Relaxed structures: Sr2LaNbO6

In Sr2LaNbO6, every Sr atom was replaced by Mg, Ca or Pb. Each began in the structure of Sr2LaNbO6, and the atoms and the lattice relaxed within its symmetry.

Mg2LaNbO6 (C2/m), unstable to distortion according to a learned potential, relaxed in HSE06 (VASP):
{"group": "C2/m", "cell": {"a": 10.926, "b": 5.34, "c": 5.184, "beta": 117.86}, "sites": [["La", "2a", 0, 0, 0], ["Mg", "4i", 0.2339, 0.5, 0.3356], ["Nb", "2d", 0, 0.5, 0.5], ["O", "4i", 0.1316, 0.5, 0.9133], ["O", "8j", 0.1147, 0.2473, 0.4247]]}

Mg2LaNbO6 (C2/m), unstable to distortion according to a learned potential, relaxed in PBEsol (GPAW):
{"group": "C2/m", "cell": {"a": 10.866, "b": 5.336, "c": 5.18, "beta": 117.32}, "sites": [["La", "2a", 0, 0, 0], ["Mg", "4i", 0.2348, 0.5, 0.3341], ["Nb", "2d", 0, 0.5, 0.5], ["O", "4i", 0.1332, 0.5, 0.9117], ["O", "8j", 0.1141, 0.2463, 0.4211]]}

Mg2LaNbO6 (C2/m), unstable to distortion according to a learned potential, relaxed in r2SCAN (VASP):
{"group": "C2/m", "cell": {"a": 10.913, "b": 5.345, "c": 5.195, "beta": 117.68}, "sites": [["La", "2a", 0, 0, 0], ["Mg", "4i", 0.2342, 0.5, 0.336], ["Nb", "2d", 0, 0.5, 0.5], ["O", "4i", 0.1322, 0.5, 0.9154], ["O", "8j", 0.1154, 0.2468, 0.4248]]}

Pb2LaNbO6 (C2/m), unstable to distortion according to a learned potential, relaxed in PBEsol (GPAW) (doubtful: two programs disagree under PBEsol):
{"group": "C2/m", "cell": {"a": 9.978, "b": 5.863, "c": 6.234, "beta": 123.21}, "sites": [["La", "2a", 0, 0, 0], ["Nb", "2d", 0, 0.5, 0.5], ["O", "4i", 0.2181, 0.5, 0.8048], ["O", "8j", 0.0673, 0.2595, 0.3454], ["Pb", "4i", 0.2385, 0, 0.6929]]}

Ca2LaNbO6 (C2/m), held on the lattice of Sr2LaNbO6, relaxed in HSE06 (VASP):
{"group": "C2/m", "cell": {"a": 10.183, "b": 5.965, "c": 5.996, "beta": 124.06}, "sites": [["Ca", "4i", 0.2466, 0, 0.7065], ["La", "2a", 0, 0, 0], ["Nb", "2d", 0, 0.5, 0.5], ["O", "4i", 0.2164, 0.5, 0.848], ["O", "8j", 0.0748, 0.2659, 0.3532]]}

Ca2LaNbO6 (C2/m), held on the lattice of Sr2LaNbO6, relaxed in PBEsol (GPAW):
{"group": "C2/m", "cell": {"a": 10.127, "b": 5.933, "c": 5.986, "beta": 123.94}, "sites": [["Ca", "4i", 0.2464, 0, 0.7055], ["La", "2a", 0, 0, 0], ["Nb", "2d", 0, 0.5, 0.5], ["O", "4i", 0.2171, 0.5, 0.8511], ["O", "8j", 0.0768, 0.2648, 0.3547]]}

Ca2LaNbO6 (C2/m), held on the lattice of Sr2LaNbO6, relaxed in r2SCAN (VASP):
{"group": "C2/m", "cell": {"a": 10.203, "b": 5.969, "c": 6.021, "beta": 124.05}, "sites": [["Ca", "4i", 0.2463, 0, 0.707], ["La", "2a", 0, 0, 0], ["Nb", "2d", 0, 0.5, 0.5], ["O", "4i", 0.2171, 0.5, 0.8502], ["O", "8j", 0.0758, 0.2652, 0.354]]}
